Relaxed structures: Zr2InC

Films of Zr2InC with (11-20) faces were cut to different thicknesses. Each has the bulk's composition, and bare surfaces. Indices refer to the conventional cell of the ordered crystal (P63/mmc). The in-plane lattice was held at the bulk's, and all atoms relaxed.

The (11-20) surface of Zr2InC (P63/mmc), 5.0 Å film, relaxed in PBEsol (VASP):
24
Lattice="14.93 0 0 0 5.7698 0 0 0 16.3309" pbc="T T F"
In 3.733 0.698 6.606
Zr 8.632 1.068 6.592
Zr 13.763 1.068 6.592
Zr 1.167 4.701 6.592
Zr 6.298 4.701 6.592
In 11.198 5.072 6.606
C 0 2.885 6.652
C 7.465 2.885 6.652
C 0 0 8.165
C 7.465 0 8.165
Zr 1.293 1.926 8.165
Zr 6.172 1.926 8.165
In 11.198 2.047 8.165
In 3.733 3.722 8.165
Zr 8.758 3.844 8.165
Zr 13.637 3.844 8.165
In 3.733 0.698 9.725
Zr 8.632 1.068 9.739
Zr 13.763 1.068 9.739
C 0 2.885 9.678
C 7.465 2.885 9.678
Zr 1.167 4.701 9.739
Zr 6.298 4.701 9.739
In 11.198 5.072 9.725

The (11-20) surface of Zr2InC (P63/mmc), 6.7 Å film, relaxed in PBEsol (VASP):
32
Lattice="14.93 0 0 0 5.7698 0 0 0 17.9964" pbc="T T F"
Zr 8.613 1.087 6.541
Zr 13.782 1.087 6.541
Zr 1.148 4.683 6.541
Zr 6.317 4.683 6.541
C 0 2.885 6.674
C 7.465 2.885 6.674
In 3.733 0.65 6.853
In 11.198 5.12 6.853
In 11.198 2.081 7.966
In 3.733 3.688 7.966
C 0 0 8.087
C 7.465 0 8.087
Zr 1.26 1.929 8.217
Zr 6.205 1.929 8.217
Zr 8.725 3.841 8.217
Zr 13.67 3.841 8.217
Zr 8.725 0.956 9.779
Zr 13.67 0.956 9.779
Zr 1.26 4.814 9.779
Zr 6.205 4.814 9.779
C 0 2.885 9.909
C 7.465 2.885 9.909
In 3.733 0.804 10.031
In 11.198 4.966 10.031
In 11.198 2.235 11.144
In 3.733 3.535 11.144
C 0 0 11.322
C 7.465 0 11.322
Zr 1.148 1.798 11.455
Zr 6.317 1.798 11.455
Zr 8.613 3.971 11.455
Zr 13.782 3.971 11.455

The (11-20) surface of Zr2InC (P63/mmc), 8.3 Å film, relaxed in PBEsol (VASP):
40
Lattice="14.93 0 0 0 5.7698 0 0 0 19.6618" pbc="T T F"
Zr 8.621 1.076 6.564
Zr 13.774 1.076 6.564
Zr 1.156 4.693 6.564
Zr 6.309 4.693 6.564
C 0 2.885 6.668
C 7.465 2.885 6.668
In 3.733 0.707 6.769
In 11.198 5.063 6.769
C 0 0 8.124
C 7.465 0 8.124
In 11.198 2.022 8.074
In 3.733 3.748 8.074
Zr 1.263 1.927 8.178
Zr 6.202 1.927 8.178
Zr 8.728 3.842 8.178
Zr 13.667 3.842 8.178
In 3.733 0.981 9.831
Zr 8.702 0.953 9.831
Zr 13.693 0.953 9.831
C 0 2.885 9.831
C 7.465 2.885 9.831
Zr 1.237 4.817 9.831
Zr 6.228 4.817 9.831
In 11.198 4.789 9.831
C 0 0 11.538
C 7.465 0 11.538
Zr 1.263 1.927 11.484
Zr 6.202 1.927 11.484
Zr 8.728 3.842 11.484
Zr 13.667 3.842 11.484
In 11.198 2.022 11.588
In 3.733 3.748 11.588
In 3.733 0.707 12.893
In 11.198 5.063 12.893
C 0 2.885 12.994
C 7.465 2.885 12.994
Zr 8.621 1.076 13.097
Zr 13.774 1.076 13.097
Zr 1.156 4.693 13.097
Zr 6.309 4.693 13.097
